Ba6Ni2S7O (C2)

This crystal was modelled from Ba3NiO4 (R-3c) by replacing 87.5% of the O by S in an ordered pattern.

Method
Structure relaxed by PBEsol in the program VASP. Also run on that structure: the hybrid HSE06 (Quantum ESPRESSO) and local-orbital PBEsol+U (SIESTA; U = 5 eV on Ni 3d).

Computing times, on virtual CPUs of a shared AMD EPYC server
Method | k-points | One run
PBEsol (VASP) | 4×4×4 | not given
PBEsol+U (SIESTA) | 4×4×4 | not given
r2SCAN (Quantum ESPRESSO) | 4×4×4 | 80 min on 16 CPUs
HSE06 (Quantum ESPRESSO) | 2×2×2 | 4.9 h on 16 CPUs
One run is the wall time to compute the 16-atom cell from scratch, at fixed geometry with those k-points, plus any analysis of its bands, orbitals and charges, which differs between methods.

A machine-learned potential finds that this structure, once disturbed, distorts and gains at least 209 meV per atom. The formation energy's elemental references include the S8 molecule. Bulk Ba6Ni2S7O was computed with parallel spins. At its relaxed geometry under PBEsol, one antiparallel start ends within 15 meV per magnetic atom, so the true order is left open.

Structure
data_Ba6Ni2S7O
_symmetry_space_group_name_H-M 'C2'
_symmetry_Int_Tables_number 5
_cell_length_a 13.308
_cell_length_b 8.827
_cell_length_c 8.038
_cell_angle_alpha 90
_cell_angle_beta 117.35
_cell_angle_gamma 90
loop_
_atom_site_label
_atom_site_fract_x
_atom_site_fract_y
_atom_site_fract_z
S1 0.2509 0.2516 0.2502
S2 0.1198 0.8638 0.239
S3 0.122 0.1419 0.7263
S4 0 0.5035 0
O1 0 0.4814 0.5
Ni1 0 0.745 0
Ni2 0 0.2768 0.5
Ba1 0.3188 0.0295 0.5869
Ba2 0.3013 0.9586 0.0962
Ba3 0 0.1477 0
Ba4 0 0.8547 0.5

Properties
Method | Band gap (eV) | Formation energy (eV/atom) | Spin moment per atom (μB) | Volume per atom (Å³)
PBEsol | 0.00 | −1.666 | 0.25 | 26.21
HSE06 | 1.76 | n/a | 0.25 | n/a
PBEsol+U | 0.95 | n/a | 0.25 | n/a

It has no band gap in PBEsol. Hartree-Fock in the program VASP has no result, as it failed a test of convergence. PBEsol+DMFT in the program w2dynamics has no result, as it moved more charge than its fixed density allows.